Crystal record: Ba2PbSnO6 (P4/mmm)

Ba2PbSnO6 was built from Ba2TiSnO6 (Cm; itself made from BaTiO3 by substitution) by replacing Ti by Pb.

Method
PBEsol: plane-wave DFT (VASP), gave the structure
MACE-MPA-0: machine-learned potential, relaxed for itself

Computing times, on virtual CPUs of a shared server
Method | k-points | One run
PBEsol (VASP) | 4×8×8 | 3.2 min on 1 CPU
r2SCAN (VASP) | 4×8×8 | 3.5 min on 2 CPUs
MACE-MPA-0 | n/a | under 1 s on 1 CPU
One run is the wall time to compute the 10-atom cell from scratch, at fixed geometry with those k-points, plus any analysis of its bands, orbitals and charges, which differs between methods.

A machine-learned potential finds that this structure, once disturbed, distorts and gains at least 12 meV per atom. The density of states is a broadened average over interpolated bands, and can be 20% or more from the value at the Fermi level itself. The orbitals' densities at the program's own Fermi level add up to more than the PBEsol density of states. Two such values in three are over 10% too low, and some by half.

Structure
The crystal is tetragonal (P4/mmm). Its primitive cell in POSCAR format:
Ba2PbSnO6
1.0
-0.0172 0 8.4364
2.979 -2.979 0.0061
2.979 2.979 0.0061
O Pb Sn Ba
6 1 1 2
Direct
0.7529 0.9942 0.4942
0.4945 0.4942 0.4942
0.7529 0.4942 0.9942
0.2529 0.9942 0.4942
0.0113 0.4942 0.4942
0.2529 0.4942 0.9942
0.7529 0.4942 0.4942
0.2529 0.4942 0.4942
0.0084 0.9942 0.9942
0.4974 0.9942 0.9942

Stability
At 0 K, MACE-MPA-0 finds it unstable, with imaginary vibration in a supercell of 40 atoms (down to 142i cm⁻¹).

Properties
Property | PBEsol | MACE-MPA-0
Formation energy (eV/atom) | −2.032 | −2.070
Volume per atom (Å³) | 14.97 | 15.59
Bulk modulus (GPa) | n/a | 113
Density of states at E_F (states/eV per atom) | 0.05 | n/a

It has no band gap in PBEsol, and the states at the Fermi level are mainly O p.